Na2ScAsSe2S2 (P2/m)

Na2ScAsSe2S2 was derived from Na2ScSbSe4 (P2/m) by replacing 50% of the Se by S in an ordered pattern, then replacing Sb by As.

How was it computed?
Structure relaxed by HSE06 in the program VASP. Relaxed separately: r2SCAN (VASP) and the machine-learned potential PET-MAD-S 1.6.

Computing times, on virtual CPUs of a shared Intel Xeon server
Method | k-points | One run
HSE06 (VASP) | 3×4×3 | not given
r2SCAN (VASP) | 4×6×4 | not given
MS2 (GPAW) | 4×6×4 | 8.6 min on 2 CPUs
CAM-B3LYP (VASP) | 2×4×2 | not given
PET-MAD-S 1.6 | n/a | under 1 s on 1 CPU
One run is the wall time to compute the 8-atom cell from scratch, at fixed geometry with those k-points, plus any analysis of its bands, orbitals and charges, which differs between methods. Semilocal runs correct the energies, forces and stresses of HSE06 (VASP) for a coarse k-mesh, and a single run's time leaves them out.

A machine-learned potential finds that this structure, once disturbed, distorts and gains at least 14 meV per atom. The formation energy's elemental references include the S8 molecule. The HSE06 k-mesh is coarse, which can put its gap about 0.05 eV off.

Where are the atoms?
{"space_group": "P2/m (No. 10)", "abc_angstrom": [6.658, 3.829, 7.112], "angles": [90, 107.86, 90], "sites": [["Na", "1a", 0, 0, 0], ["Na", "1e", 0.5, 0.5, 0], ["Sc", "1f", 0, 0.5, 0.5], ["Se", "2m", 0.2432, 0, 0.7239], ["S", "2n", 0.2653, 0.5, 0.2969], ["As", "1g", 0.5, 0, 0.5]]}

What does the calculation predict?
Band gap (eV): HSE06 gives 1.77, r2SCAN gives 1.46
Formation energy (eV/atom): HSE06 gives −1.165, r2SCAN gives −1.242, PET-MAD-S 1.6 gives −1.248
Volume per atom (Å³): HSE06 gives 21.57, r2SCAN gives 21.58, PET-MAD-S 1.6 gives 21.81
Bulk modulus (GPa): PET-MAD-S 1.6 gives 49

In HSE06 the gap is indirect; the valence edge is mainly Se p and S p. CAM-B3LYP typically makes a semiconductor's gap 2.5 eV too wide. The hybrid CAM-B3LYP in the program VASP disagrees on the band gap, giving 4.24 eV.

What is known of its stability?
At 0 K, PET-MAD-S 1.6 finds it unstable, with imaginary vibration at the zone centre (down to 122i cm⁻¹).